Relaxed structures: GaBNP

Hydrostatic pressure was applied to GaBNP. The atoms and the lattice relaxed at each pressure.

GaBNP (P3m1), at 0.5 GPa, relaxed in rev-vdW-DF2 (VASP):
{"group": "P3m1", "cell": {"a": 2.591, "c": 9.05}, "sites": [["B", "1b", "1/3", "2/3", 0.1226], ["Ga", "1c", "2/3", "1/3", 0.7561], ["N", "1a", 0, 0, 0.1219], ["P", "1a", 0, 0, 0.4994]]}

GaBNP (P3m1), at 0.5 GPa, relaxed in LDA (CP2K):
{"group": "P3m1", "cell": {"a": 2.561, "c": 8.94}, "sites": [["B", "1b", "1/3", "2/3", 0.1231], ["Ga", "1c", "2/3", "1/3", 0.755], ["N", "1a", 0, 0, 0.1224], ["P", "1a", 0, 0, 0.4994]]}

GaBNP (P3m1), at 1 GPa, relaxed in rev-vdW-DF2 (VASP):
{"group": "P3m1", "cell": {"a": 2.589, "c": 8.97}, "sites": [["B", "1b", "1/3", "2/3", 0.1227], ["Ga", "1c", "2/3", "1/3", 0.757], ["N", "1a", 0, 0, 0.1219], ["P", "1a", 0, 0, 0.4984]]}

GaBNP (P3m1), at 1 GPa, relaxed in LDA (CP2K):
{"group": "P3m1", "cell": {"a": 2.559, "c": 8.854}, "sites": [["B", "1b", "1/3", "2/3", 0.1227], ["Ga", "1c", "2/3", "1/3", 0.7565], ["N", "1a", 0, 0, 0.1221], ["P", "1a", 0, 0, 0.4986]]}

GaBNP (P3m1), at 1.5 GPa, relaxed in rev-vdW-DF2 (VASP):
{"group": "P3m1", "cell": {"a": 2.586, "c": 8.898}, "sites": [["B", "1b", "1/3", "2/3", 0.1226], ["Ga", "1c", "2/3", "1/3", 0.758], ["N", "1a", 0, 0, 0.1219], ["P", "1a", 0, 0, 0.4975]]}

GaBNP (P3m1), at 1.5 GPa, relaxed in LDA (CP2K):
{"group": "P3m1", "cell": {"a": 2.557, "c": 8.782}, "sites": [["B", "1b", "1/3", "2/3", 0.1227], ["Ga", "1c", "2/3", "1/3", 0.7576], ["N", "1a", 0, 0, 0.122], ["P", "1a", 0, 0, 0.4977]]}

GaBNP (P3m1), at 2 GPa, relaxed in rev-vdW-DF2 (VASP):
{"group": "P3m1", "cell": {"a": 2.584, "c": 8.833}, "sites": [["B", "1b", "1/3", "2/3", 0.1225], ["Ga", "1c", "2/3", "1/3", 0.7589], ["N", "1a", 0, 0, 0.1218], ["P", "1a", 0, 0, 0.4968]]}

GaBNP (P3m1), at 2 GPa, relaxed in LDA (CP2K):
{"group": "P3m1", "cell": {"a": 2.555, "c": 8.718}, "sites": [["B", "1b", "1/3", "2/3", 0.1227], ["Ga", "1c", "2/3", "1/3", 0.7584], ["N", "1a", 0, 0, 0.1221], ["P", "1a", 0, 0, 0.4968]]}
